Relaxed structures: Co3Zn

The amount of Ni in Co3Zn was varied, by putting it in place of one Co atom (next to 12 Co) in cells of 36, 16 and 8 atoms. In each cell the atoms and the lattice relaxed.

Co3Zn (P-6m2), spin-polarized, relaxed in PBEsol (our DFT code):
{"group": "P-6m2", "cell": {"a": 2.506, "c": 8.034}, "sites": [["Co", "1a", 0, 0, 0], ["Co", "2h", "1/3", "2/3", 0.2391], ["Zn", "1b", 0, 0, 0.5]]}

Co3Zn (P-6m2), spin-polarized, relaxed in LDA (VASP):
{"group": "P-6m2", "cell": {"a": 2.473, "c": 7.918}, "sites": [["Co", "1a", 0, 0, 0], ["Co", "2h", "1/3", "2/3", 0.239], ["Zn", "1b", 0, 0, 0.5]]}

Co3Zn (P-6m2), spin-polarized, relaxed in MS-PBEl (VASP):
{"group": "P-6m2", "cell": {"a": 2.532, "c": 8.191}, "sites": [["Co", "1a", 0, 0, 0], ["Co", "2h", "1/3", "2/3", 0.2402], ["Zn", "1b", 0, 0, 0.5]]}

Co3Zn (P-6m2), spin-polarized, relaxed in HSE06 (our DFT code):
{"group": "P-6m2", "cell": {"a": 2.585, "c": 8.465}, "sites": [["Co", "1a", 0, 0, 0], ["Co", "2h", "1/3", "2/3", 0.2419], ["Zn", "1b", 0, 0, 0.5]]}

Ni substituting for Co (next to 12 Co) in Co3Zn (P-6m2), 3.7% Ni, spin-polarized, relaxed in r2SCAN (our DFT code):
{"group": "P-6m2", "cell": {"a": 7.58, "c": 8.201}, "sites": [["Co", "1c", "1/3", "2/3", 0], ["Co", "1e", "2/3", "1/3", 0], ["Co", "6l", 0.0005, 0.3355, 0], ["Co", "6n", 0.1114, 0.2228, 0.2385], ["Co", "6n", 0.1116, 0.5558, 0.2394], ["Co", "6n", 0.4443, 0.2221, 0.2388], ["Ni", "1a", 0, 0, 0], ["Zn", "1b", 0, 0, 0.5], ["Zn", "1d", "1/3", "2/3", 0.5], ["Zn", "1f", "2/3", "1/3", 0.5], ["Zn", "6m", 0.3333, 0.0001, 0.5]]}

Ni substituting for Co (next to 12 Co) in Co3Zn (P-6m2), 3.7% Ni, spin-polarized, relaxed in PBEsol (our DFT code):
{"group": "P-6m2", "cell": {"a": 7.517, "c": 8.042}, "sites": [["Co", "1c", "1/3", "2/3", 0], ["Co", "1e", "2/3", "1/3", 0], ["Co", "6l", 0.0006, 0.3343, 0], ["Co", "6n", 0.1113, 0.2225, 0.2392], ["Co", "6n", 0.1114, 0.5557, 0.2394], ["Co", "6n", 0.4444, 0.2222, 0.2386], ["Ni", "1a", 0, 0, 0], ["Zn", "1b", 0, 0, 0.5], ["Zn", "1d", "1/3", "2/3", 0.5], ["Zn", "1f", "2/3", "1/3", 0.5], ["Zn", "6m", 0.3334, 0.0001, 0.5]]}

Ni substituting for Co (next to 12 Co) in Co3Zn (P-6m2), 8.33% Ni, spin-polarized, relaxed in r2SCAN (our DFT code):
{"group": "P-6m2", "cell": {"a": 5.035, "c": 8.232}, "sites": [["Co", "2i", "2/3", "1/3", 0.2405], ["Co", "3j", 0.5011, 0.0023, 0], ["Co", "6n", 0.1671, 0.3342, 0.2385], ["Ni", "1a", 0, 0, 0], ["Zn", "1b", 0, 0, 0.5], ["Zn", "3k", 0.0006, 0.5003, 0.5]]}

Ni substituting for Co (next to 12 Co) in Co3Zn (P-6m2), 8.33% Ni, spin-polarized, relaxed in PBEsol (our DFT code):
{"group": "P-6m2", "cell": {"a": 5.007, "c": 8.044}, "sites": [["Co", "2i", "2/3", "1/3", 0.2381], ["Co", "3j", 0.0017, 0.5009, 0], ["Co", "6n", 0.167, 0.3339, 0.2397], ["Ni", "1a", 0, 0, 0], ["Zn", "1b", 0, 0, 0.5], ["Zn", "3k", 0.5001, 0.0003, 0.5]]}

Ni substituting for Co (next to 12 Co) in Co3Zn (P-6m2), 16.7% Ni, spin-polarized, relaxed in r2SCAN (our DFT code):
8
Lattice="2.5203 0 0 -1.2601 2.1826 0 0 0 16.4471" pbc="T T T"
Ni 0 0 0
Co 0 1.455 1.969
Zn 0 0 4.109
Co 0 1.455 6.259
Co 0 0 8.224
Co 0 1.455 10.189
Zn 0 0 12.339
Co 0 1.455 14.478

Ni substituting for Co (next to 12 Co) in Co3Zn (P-6m2), 16.7% Ni, spin-polarized, relaxed in PBEsol (our DFT code):
8
Lattice="2.5014 0 0 -1.2507 2.1663 0 0 0 16.1669" pbc="T T T"
Ni 0 0 0
Co 0 1.444 1.952
Zn 0 0 4.063
Co 0 1.444 6.163
Co 0 0 8.083
Co 0 1.444 10.004
Zn 0 0 12.104
Co 0 1.444 14.215

Ni substituting for Co (next to 12 Co) in Co3Zn (P-6m2), 16.7% Ni, spin-polarized, relaxed in LDA (VASP):
8
Lattice="2.4715 0 0 -1.2357 2.1404 0 0 0 15.9487" pbc="T T T"
Ni 0 0 0
Co 0 1.427 1.93
Zn 0 0 4.011
Co 0 1.427 6.081
Co 0 0 7.974
Co 0 1.427 9.867
Zn 0 0 11.937
Co 0 1.427 14.019

Ni substituting for Co (next to 12 Co) in Co3Zn (P-6m2), 16.7% Ni, spin-polarized, relaxed in MS-PBEl (VASP):
8
Lattice="2.5191 0 0 -1.2595 2.1816 0 0 0 16.4986" pbc="T T T"
Ni 0 0 0
Co 0 1.454 1.984
Zn 0 0 4.124
Co 0 1.454 6.266
Co 0 0 8.249
Co 0 1.454 10.232
Zn 0 0 12.374
Co 0 1.454 14.515

Ni substituting for Co (next to 12 Co) in Co3Zn (P-6m2), 16.7% Ni, spin-polarized, relaxed in HSE06 (our DFT code):
8
Lattice="2.5422 0 0 -1.2711 2.2016 0 0 0 17.1451" pbc="T T T"
Ni 0 0 0
Co 0 1.468 2.091
Zn 0 0 4.306
Co 0 1.468 6.502
Co 0 0 8.573
Co 0 1.468 10.643
Zn 0 0 12.839
Co 0 1.468 15.054
